Crystal record: KLi2P (R-3m)

The starting structure is a calculated one from the Alexandria database (agm003186959).

How was it computed?
PBEsol: plane-wave DFT (VASP), gave the structure
HSE06: hybrid DFT (VASP), relaxed for itself
PET-OMAD-S+D3(BJ): machine-learned potential, relaxed for itself
r2SCAN: meta-GGA DFT (VASP), relaxed for itself

Computing times, on virtual CPUs of a shared AMD EPYC server
Method | k-points | One run
PBEsol (VASP) | 8×8×8 | not given
r2SCAN (VASP) | 8×8×8 | not given
TASK (GPAW) | 8×8×8 | 2.6 min on 2 CPUs
HSE06 (VASP) | 4×4×4 | not given
r2SCAN0 (VASP) | 4×4×4 | not given
RPA@r2SCAN (VASP) | n/a | not given
PET-OMAD-S+D3(BJ) | n/a | under 1 s on 1 CPU
One run is the wall time to compute the 4-atom cell from scratch, at fixed geometry with those k-points, plus any analysis of its bands, orbitals and charges, which differs between methods. Semilocal runs correct the energies, forces and stresses of HSE06 (VASP) and r2SCAN0 (VASP) for a coarse k-mesh, and a single run's time leaves them out. The RPA's time for a cell covers about twenty starts of its program, on the primitive cell and several k-meshes, which count as one run.

The formation energy's elemental references include orthorhombic P. The HSE06 k-mesh is coarse, which can put its gap about 0.05 eV off.

Where are the atoms?
{"space_group": "R-3m (No. 166, hexagonal axes)", "abc_angstrom": [4.281, 4.281, 16.324], "angles": [90, 90, 120], "sites": [["Li", "6c", 0, 0, 0.1879], ["P", "3b", 0, 0, 0.5], ["K", "3a", 0, 0, 0]]}

What does the calculation predict?
Property | PBEsol | HSE06 | PET-OMAD-S+D3(BJ) | r2SCAN
Band gap (eV) | 0.62 | 1.31 | n/a | 1.08
Formation energy (eV/atom) | −0.542 | −0.607 | −0.590 | −0.670
Volume per atom (Å³) | 21.59 | 21.95 | 19.96 | 21.94
Bulk modulus (GPa) | 24 | n/a | 25 | n/a
Harmonic-mean electron mass (m_e) | 0.232 | 0.271 | n/a | 0.286
Harmonic-mean hole mass (m_e) | 0.42 | 0.46 | n/a | 0.50

In PBEsol the gap is direct; the valence edge is mainly P p; the conduction edge is mainly P s and K s. TASK in the program GPAW disagrees on the band gap, giving 2.50 eV. r2SCAN0 typically makes a semiconductor's gap 0.7 eV too wide. The hybrid r2SCAN0 in the program VASP disagrees on the band gap, giving 2.21 eV.

What is known of its stability?
At 0 K, PBEsol finds no imaginary vibration at the zone centre. The RPA's numerical error is about 5 meV per atom in a crystal with a clear gap and 15 in one without, or at times three times that, so it doesn't resolve smaller differences. In RPA@r2SCAN (VASP), at the PBEsol geometry and so with some strain energy, this crystal's formation energy from the elements is −0.658 eV/atom.